Orthorhombic ErV6Sn6 from first principles

The starting structure is that of HoFe6Ge6 (Cmcm), with Ho replaced by Er, Fe replaced by V, and Ge replaced by Sn.

VASP relaxed the atoms and the lattice in PBE, with PBE PAW potentials (V_pv, Sn_d, Er_3), a 520 eV cutoff, Gaussian smearing of 0.1 eV and 3×3×5 k-points along the computed cell's own vectors. The spins are collinear and spin–orbit coupling is left out, so no moment has an orbital part. An atom's moment is the part within a sphere round it, so the atoms' moments needn't add up to the cell's.

Computing times, on virtual CPUs of a shared server
Method | k-points | Work | Runs | Total CPU time
PBE (VASP) | 3×3×5 | 1 cell of 26 atoms, relaxed | 4 | 12 h
A total includes any relaxation, mostly from another method's geometry, and further runs for band edges, spin states, other properties or references, whose cells and meshes can differ.

The 4f electrons of Er are frozen in the core, as in Er³⁺, so no computed moment includes theirs. By Hund's rules the free ion has 9 μB, from spin and orbit together, and a crystal's field can lower that. The PBE formation energy is against the pure elements, each relaxed by the same method, and has no fitted corrections. In a test on known compounds, such values lay typically 0.05 eV per atom from measured enthalpies, and over 0.18 in one case of ten. It doesn't show whether the crystal is stable against other compounds.

The crystal is orthorhombic, Cmcm (No. 63), with a = 9.272 Å, b = 19.020 Å, c = 5.497 Å. These and the sites are of the conventional cell, and the computed one has 26 atoms.

Element | Site | Position | Spin moment in PBE, without the 4f electrons of Er (μB)
V | 8d | 1/4, 1/4, 0 | 0.00
V | 8e | 0.2479, 0, 0 | 0.00
V | 8g | 0.2487, 0.1251, 1/4 | 0.00
Sn | 4c | 0, 0.0422, 1/4 | 0.00
Sn | 4c | 0, 0.5403, 1/4 | 0.00
Sn | 4c | 0, 0.2096, 1/4 | 0.00
Sn | 4c | 0, 0.7054, 1/4 | 0.00
Sn | 8g | 0.1727, 0.3752, 1/4 | 0.00
Er | 4c | 0, 0.1270, 3/4 | 0.00

Net spin moment of the 26-atom cell, without the 4f electrons of Er: PBE gives 0.00 μB
Formation energy: PBE gives −0.216 eV/atom
Volume: PBE gives 18.64 Å³ per atom

In PBE the state given has no atom with a moment of 0.1 μB or more, and no gap or one of under 0.1 eV. Its spins started with sizes of 2.5 μB on V. The crystal was first relaxed from a start with parallel spins, and two other patterns of signs were then tried at that geometry. Both ended with much the same moments as the first. An order that wasn't tried may lie lower. The relaxation kept the symmetry of the atoms and their starting spins. Any distortions of under 0.02 Å were then averaged out.